Relaxed structures: BaRuFeO6

In BaRuFeO6, every O atom was replaced by S or Se. Each began in the structure of BaRuFeO6, and the atoms and the lattice relaxed within its symmetry.

BaRuFeO6 (P312), spin-polarized, relaxed in PBEsol (our DFT code) (doubtful):
{"group": "P312", "cell": {"a": 5.074, "c": 5.561}, "sites": [["Ba", "1a", 0, 0, 0], ["Fe", "1d", "1/3", "2/3", 0.5], ["O", "6l", 0.0105, 0.3948, 0.6857], ["Ru", "1f", "2/3", "1/3", 0.5]]}

BaRuFeO6 (P312), spin-polarized, relaxed in rMS-RPBEl (VASP) (doubtful):
{"group": "P312", "cell": {"a": 5.148, "c": 5.703}, "sites": [["Ba", "1a", 0, 0, 0], ["Fe", "1d", "1/3", "2/3", 0.5], ["O", "6l", 0.0082, 0.4, 0.6844], ["Ru", "1f", "2/3", "1/3", 0.5]]}

BaRuFeO6 (P312), spin-polarized, relaxed in LDA (SIESTA) (doubtful):
{"group": "P312", "cell": {"a": 5.044, "c": 5.443}, "sites": [["Ba", "1a", 0, 0, 0], ["Fe", "1d", "1/3", "2/3", 0.5], ["O", "6l", 0.0112, 0.3981, 0.6893], ["Ru", "1f", "2/3", "1/3", 0.5]]}

BaRuFeS6 (P-6m2), unstable to distortion according to a learned potential, relaxed in r2SCAN (our DFT code):
{"group": "P-6m2", "cell": {"a": 6.072, "c": 6.38}, "sites": [["Ba", "1e", "2/3", "1/3", 0], ["Fe", "1b", 0, 0, 0.5], ["Ru", "1d", "1/3", "2/3", 0.5], ["S", "6n", 0.1617, 0.3233, 0.276]]}

BaRuFeS6 (P-6m2), unstable to distortion according to a learned potential, relaxed in rMS-RPBEl (VASP):
{"group": "P-6m2", "cell": {"a": 6.104, "c": 6.536}, "sites": [["Ba", "1e", "2/3", "1/3", 0], ["Fe", "1b", 0, 0, 0.5], ["Ru", "1d", "1/3", "2/3", 0.5], ["S", "6n", 0.1617, 0.3235, 0.282]]}

BaRuFeS6 (P-6m2), unstable to distortion according to a learned potential, relaxed in HSE06 (our DFT code):
{"group": "P-6m2", "cell": {"a": 6.001, "c": 6.438}, "sites": [["Ba", "1e", "2/3", "1/3", 0], ["Fe", "1b", 0, 0, 0.5], ["Ru", "1d", "1/3", "2/3", 0.5], ["S", "6n", 0.1614, 0.3228, 0.279]]}

BaRuFeS6 (P-6m2), unstable to distortion according to a learned potential, relaxed in LDA (SIESTA):
{"group": "P-6m2", "cell": {"a": 5.985, "c": 6.094}, "sites": [["Ba", "1e", "2/3", "1/3", 0], ["Fe", "1b", 0, 0, 0.5], ["Ru", "1d", "1/3", "2/3", 0.5], ["S", "6n", 0.1609, 0.3217, 0.2655]]}

BaRuFeSe6 (P312), spin-polarized, unstable to distortion according to a learned potential, relaxed in r2SCAN (our DFT code) (doubtful):
{"group": "P312", "cell": {"a": 6.516, "c": 6.588}, "sites": [["Ba", "1a", 0, 0, 0], ["Fe", "1d", "1/3", "2/3", 0.5], ["Ru", "1f", "2/3", "1/3", 0.5], ["Se", "6l", 0.0019, 0.4643, 0.7327]]}

BaRuFeSe6 (P312), spin-polarized, unstable to distortion according to a learned potential, relaxed in LDA (SIESTA):
{"group": "P312", "cell": {"a": 6.525, "c": 5.936}, "sites": [["Ba", "1a", 0, 0, 0], ["Fe", "1d", "1/3", "2/3", 0.5], ["Ru", "1f", "2/3", "1/3", 0.5], ["Se", "6l", 0.0087, 0.46, 0.7453]]}
